Relaxed structures: HfZn2

In HfZn2, one Zn atom in 16 was replaced by Ni, In or Au. All runs used one cell of 24 atoms, in which the atoms and the lattice relaxed.

In substituting for Zn in HfZn2 (Fd-3m), 1 in 16, relaxed in r2SCAN (VASP):
{"group": "R-3m", "cell": {"a": 10.338, "c": 12.756}, "sites": [["Hf", "6c", 0, 0, 0.3767], ["Hf", "18h", 0.0033, 0.5016, 0.3752], ["In", "3a", 0, 0, 0], ["Zn", "9e", 0, 0.5, 0], ["Zn", "18g", 0, 0.2498, 0.5], ["Zn", "18h", 0.0845, 0.1691, 0.1732]]}

In substituting for Zn in HfZn2 (Fd-3m), 1 in 16, relaxed in PBE (VASP):
{"group": "R-3m", "cell": {"a": 10.431, "c": 12.885}, "sites": [["Hf", "6c", 0, 0, 0.3767], ["Hf", "18h", 0.0031, 0.5016, 0.3751], ["In", "3a", 0, 0, 0], ["Zn", "9e", 0, 0.5, 0], ["Zn", "18g", 0, 0.2499, 0.5], ["Zn", "18h", 0.0844, 0.1689, 0.1736]]}

Au substituting for Zn in HfZn2 (Fd-3m), 1 in 16, relaxed in r2SCAN (VASP):
{"group": "R-3m", "cell": {"a": 10.317, "c": 12.656}, "sites": [["Au", "3a", 0, 0, 0], ["Hf", "6c", 0, 0, 0.376], ["Hf", "18h", 0, 0.5, 0.6256], ["Zn", "9e", 0, 0.5, 0], ["Zn", "18g", 0, 0.2504, 0.5], ["Zn", "18h", 0.0837, 0.1675, 0.1705]]}

Au substituting for Zn in HfZn2 (Fd-3m), 1 in 16, relaxed in PBE (VASP):
{"group": "R-3m", "cell": {"a": 10.414, "c": 12.777}, "sites": [["Au", "3a", 0, 0, 0], ["Hf", "6c", 0, 0, 0.3762], ["Hf", "18h", 0.0001, 0.5, 0.3747], ["Zn", "9e", 0, 0.5, 0], ["Zn", "18g", 0, 0.2502, 0.5], ["Zn", "18h", 0.0838, 0.1675, 0.1701]]}
